Relaxed structures: HfAuCu4

In HfAuCu4, every Au atom was replaced by Pd, Ag or Hg. Each began in the structure of HfAuCu4, and the atoms and the lattice relaxed within its symmetry.

HfAuCu4 (F-43m), relaxed in LDA (Quantum ESPRESSO):
{"group": "F-43m", "cell": {"a": 6.774}, "sites": [["Au", "4d", 0.25, 0.25, 0.75], ["Cu", "16e", 0.1248, 0.1248, 0.3752], ["Hf", "4a", 0, 0, 0]]}

HfAuCu4 (F-43m), relaxed in r2SCAN-L (VASP):
{"group": "F-43m", "cell": {"a": 6.932}, "sites": [["Au", "4c", 0.25, 0.25, 0.25], ["Cu", "16e", 0.1249, 0.1249, 0.6249], ["Hf", "4a", 0, 0, 0]]}

HfPdCu4 (F-43m), relaxed in r2SCAN-L (VASP):
{"group": "F-43m", "cell": {"a": 6.873}, "sites": [["Cu", "16e", 0.1246, 0.1246, 0.6246], ["Hf", "4a", 0, 0, 0], ["Pd", "4c", 0.25, 0.25, 0.25]]}

HfPdCu4 (F-43m), relaxed in r2SCAN+SOC (our DFT code):
{"group": "F-43m", "cell": {"a": 6.831}, "sites": [["Cu", "16e", 0.1245, 0.1245, 0.6245], ["Hf", "4a", 0, 0, 0], ["Pd", "4c", 0.25, 0.25, 0.25]]}

HfPdCu4 (F-43m), relaxed in HSE06 (our DFT code):
{"group": "F-43m", "cell": {"a": 6.885}, "sites": [["Cu", "16e", 0.1244, 0.1244, 0.3756], ["Hf", "4a", 0, 0, 0], ["Pd", "4d", 0.25, 0.25, 0.75]]}

HfAgCu4 (F-43m), relaxed in LDA (Quantum ESPRESSO):
{"group": "F-43m", "cell": {"a": 6.781}, "sites": [["Ag", "4c", 0.25, 0.25, 0.25], ["Cu", "16e", 0.1247, 0.1247, 0.6247], ["Hf", "4a", 0, 0, 0]]}

HfAgCu4 (F-43m), relaxed in r2SCAN-L (VASP):
{"group": "F-43m", "cell": {"a": 6.945}, "sites": [["Ag", "4d", 0.25, 0.25, 0.75], ["Cu", "16e", 0.1247, 0.1247, 0.3753], ["Hf", "4a", 0, 0, 0]]}

HfAgCu4 (F-43m), relaxed in r2SCAN+SOC (our DFT code):
{"group": "F-43m", "cell": {"a": 6.9}, "sites": [["Ag", "4c", 0.25, 0.25, 0.25], ["Cu", "16e", 0.1247, 0.1247, 0.6247], ["Hf", "4a", 0, 0, 0]]}

HfAgCu4 (F-43m), relaxed in HSE06 (our DFT code):
{"group": "F-43m", "cell": {"a": 6.967}, "sites": [["Ag", "4c", 0.25, 0.25, 0.25], ["Cu", "16e", 0.1247, 0.1247, 0.6247], ["Hf", "4a", 0, 0, 0]]}

HfHgCu4 (F-43m), relaxed in PBEsol (our DFT code):
{"group": "F-43m", "cell": {"a": 6.929}, "sites": [["Cu", "16e", 0.1251, 0.1251, 0.3749], ["Hf", "4a", 0, 0, 0], ["Hg", "4d", 0.25, 0.25, 0.75]]}

HfHgCu4 (F-43m), relaxed in LDA (Quantum ESPRESSO):
{"group": "F-43m", "cell": {"a": 6.845}, "sites": [["Cu", "16e", 0.1251, 0.1251, 0.6251], ["Hf", "4a", 0, 0, 0], ["Hg", "4c", 0.25, 0.25, 0.25]]}

HfHgCu4 (F-43m), relaxed in r2SCAN-L (VASP):
{"group": "F-43m", "cell": {"a": 7.015}, "sites": [["Cu", "16e", 0.1252, 0.1252, 0.6252], ["Hf", "4a", 0, 0, 0], ["Hg", "4c", 0.25, 0.25, 0.25]]}

HfHgCu4 (F-43m), relaxed in r2SCAN+SOC (our DFT code):
{"group": "F-43m", "cell": {"a": 6.955}, "sites": [["Cu", "16e", 0.1252, 0.1252, 0.6252], ["Hf", "4a", 0, 0, 0], ["Hg", "4c", 0.25, 0.25, 0.25]]}

HfHgCu4 (F-43m), relaxed in HSE06 (our DFT code):
{"group": "F-43m", "cell": {"a": 7.016}, "sites": [["Cu", "16e", 0.1252, 0.1252, 0.3748], ["Hf", "4a", 0, 0, 0], ["Hg", "4d", 0.25, 0.25, 0.75]]}

HfHgCu4 (F-43m), relaxed in WC (SIESTA):
{"group": "F-43m", "cell": {"a": 6.887}, "sites": [["Cu", "16e", 0.125, 0.125, 0.375], ["Hf", "4a", 0, 0, 0], ["Hg", "4d", 0.25, 0.25, 0.75]]}
